Relaxed structures: GaAl2B2N5

The amount of C in GaAl2B2N5 was varied, by putting it in place of one N atom (site 3 of 5) in cells of 30 and 10 atoms. In each cell the atoms and the lattice relaxed.

GaAl2B2N5 (R3m), relaxed in LAK (VASP):
{"group": "R3m", "cell": {"a": 2.94, "c": 35.962}, "sites": [["Al", "3a", 0, 0, 0.0066], ["Al", "3a", 0, 0, 0.1926], ["B", "3a", 0, 0, 0.4069], ["B", "3a", 0, 0, 0.7978], ["Ga", "3a", 0, 0, 0.5999], ["N", "3a", 0, 0, 0.0589], ["N", "3a", 0, 0, 0.244], ["N", "3a", 0, 0, 0.4494], ["N", "3a", 0, 0, 0.6539], ["N", "3a", 0, 0, 0.8401]]}

C substituting for N (site 3 of 5) in GaAl2B2N5 (R3m), 6.67% C, spin-polarized, relaxed in PBE (VASP):
30
Lattice="-0.0004 -2.5537 4.4177 0.0004 2.5537 4.4177 -12.1043 1.7004 0" pbc="T T T"
B -9.448 0.835 1.473
N -7.924 0.824 1.473
Ga -2.391 0.859 1.473
N -0.456 0.852 1.473
B -7.366 0.002 2.948
N -5.839 0.001 2.948
Al -11.862 1.699 2.945
N -9.968 1.696 2.947
Al -5.07 1.69 2.963
N -3.206 1.697 2.956
Al -11.862 -0.855 4.418
N -9.968 -0.857 4.416
Al -5.07 -0.864 4.4
N -3.207 -0.857 4.407
Ga -2.393 0.847 4.425
N -0.458 0.85 4.419
B -9.449 0.858 4.405
N -7.925 0.861 4.392
B -7.366 2.556 4.415
N -5.838 2.555 4.415
B -7.392 -0.004 5.89
C -5.862 0.003 5.89
Al -11.857 1.699 5.89
N -9.965 1.7 5.89
Al -5.073 1.726 5.89
N -3.208 1.717 5.89
Ga -2.393 0.847 7.356
N -0.458 0.85 7.361
B -9.449 0.858 7.376
N -7.925 0.861 7.388

C substituting for N (site 3 of 5) in GaAl2B2N5 (R3m), 20% C, spin-polarized, relaxed in PBE (VASP):
10
Lattice="0 2.5431 1.4683 0 0 2.9366 12.3455 0.8477 -1.4683" pbc="T T T"
Ga 9.967 1.695 0
N 11.897 1.695 0
B 4.745 0.848 1.468
C 6.322 0.848 1.468
Al 0.262 2.543 1.468
N 2.152 2.543 1.468
Al 7.285 2.543 1.468
N 9.144 2.543 1.468
B 2.672 1.695 2.937
N 4.196 1.695 2.937

C substituting for N (site 3 of 5) in GaAl2B2N5 (R3m), 20% C, spin-polarized, relaxed in LAK (VASP):
10
Lattice="0 2.5465 1.4702 0 0 2.9405 12.307 0.8488 -1.4702" pbc="T T T"
Ga 9.928 1.698 0
N 11.862 1.698 0
B 4.743 0.849 1.47
C 6.32 0.849 1.47
Al 0.251 2.547 1.47
N 2.131 2.547 1.47
Al 7.263 2.547 1.47
N 9.111 2.547 1.47
B 2.662 1.698 2.94
N 4.186 1.698 2.94
